Tetragonal Ir2RhNiAl4 from first principles

The starting structure is that of NiAl (Pm-3m), with 1/2 of the Ni replaced by Ir and 1/4 of the Ni replaced by Rh in one ordered arrangement.

Method
Structure relaxed by PBE in the program VASP. Relaxed separately: the machine-learned potential SevenNet-0.

Computing times, on virtual CPUs of a shared server
Method | k-points | One run
PBE (VASP) | 12×12×3 | 3.5 min on 1 CPU
r2SCAN+rVV10 (VASP) | 12×12×3 | 17 min on 2 CPUs
SevenNet-0 | n/a | under 1 s on 1 CPU
One run is the wall time to compute the 8-atom cell from scratch, at fixed geometry with those k-points, plus any analysis of its bands, orbitals and charges, which differs between methods.

The density of states is a broadened average over interpolated bands, and can be 20% or more from the value at the Fermi level itself. The properties listed below are for a state with no moment on Ni.

Structure
data_Ir2RhNiAl4
_symmetry_space_group_name_H-M 'P4mm'
_symmetry_Int_Tables_number 99
_cell_length_a 2.985
_cell_length_b 2.985
_cell_length_c 11.932
_cell_angle_alpha 90
_cell_angle_beta 90
_cell_angle_gamma 90
loop_
_atom_site_label
_atom_site_fract_x
_atom_site_fract_y
_atom_site_fract_z
Al1 0.5 0.5 0.1303
Al2 0.5 0.5 0.3836
Al3 0.5 0.5 0.6144
Al4 0.5 0.5 0.872
Ni1 0 0 0.4991
Rh1 0 0 0.2558
Ir1 0 0 0.0009
Ir2 0 0 0.7439

Properties
Property | PBE | SevenNet-0
Formation energy (eV/atom) | −0.902 | −0.914
Volume per atom (Å³) | 13.29 | 13.22
Bulk modulus (GPa) | n/a | 185
Density of states at E_F (states/eV per atom) | 0.41 | n/a

It has no band gap in PBE, and the states at the Fermi level are mainly Ni d, Rh d and Ir d.

Stability
At 0 K, SevenNet-0 finds no imaginary vibration in a supercell of 32 atoms.